Monoclinic TaTe4Cl from first principles

This crystal was modelled from TaTe4I (P-1) by replacing I by Cl.

Method
The geometry is from rev-vdW-DF2 (VASP, 450 eV cutoff) under symmetry constraints. Single-point runs followed with the hybrid HSE06+D3(BJ) (VASP) and rMGGAC (VASP). Values from the machine-learned potential PET-OMAD-S+D3(BJ) follow a separate relaxation.

Computing times, on virtual CPUs of a shared Intel Xeon server
Method | k-points | One run
rev-vdW-DF2 (VASP) | 4×4×3 | not given
rMGGAC (VASP) | 4×4×3 | not given
r2SCAN+D3(BJ) (GPAW) | 4×4×3 | 10 min on 8 CPUs
r2SCANh (VASP) | 2×2×2 | not given
HSE06+D3(BJ) (VASP) | 2×2×2 | not given
PET-OMAD-S+D3(BJ) | n/a | under 1 s on 1 CPU
One run is the wall time to compute the 12-atom cell from scratch, at fixed geometry with those k-points, plus any analysis of its bands, orbitals and charges, which differs between methods.

Spin-orbit coupling is left out of the properties listed below, though the crystal holds Te. rMGGAC is the meta-GGA MGGAC with a revised correlation, which also depends on the kinetic energy density.

Structure
data_TaTe4Cl
_symmetry_space_group_name_H-M 'C2/c'
_symmetry_Int_Tables_number 15
_cell_length_a 8.671
_cell_length_b 13.008
_cell_length_c 6.68
_cell_angle_alpha 90
_cell_angle_beta 111.33
_cell_angle_gamma 90
loop_
_atom_site_label
_atom_site_fract_x
_atom_site_fract_y
_atom_site_fract_z
Te1 0.0672 0.6749 0.0321
Te2 0.2529 0.4168 0.119
Cl1 0 0.0738 0.25
Ta1 0 0.4997 0.25

Stability
At 0 K, PET-OMAD-S+D3(BJ) finds no imaginary vibration in a supercell of 24 atoms.

Properties
Property | Method and value
Band gap (eV) | rev-vdW-DF2 gives 0.20, HSE06+D3(BJ) gives 0.58, rMGGAC gives 0.45
Formation energy (eV/atom) | rev-vdW-DF2 gives −0.400, PET-OMAD-S+D3(BJ) gives −0.376
Volume per atom (Å³) | rev-vdW-DF2 gives 29.24, PET-OMAD-S+D3(BJ) gives 25.89
Bulk modulus (GPa) | PET-OMAD-S+D3(BJ) gives 39
Harmonic-mean hole mass (m_e) | rMGGAC gives 0.64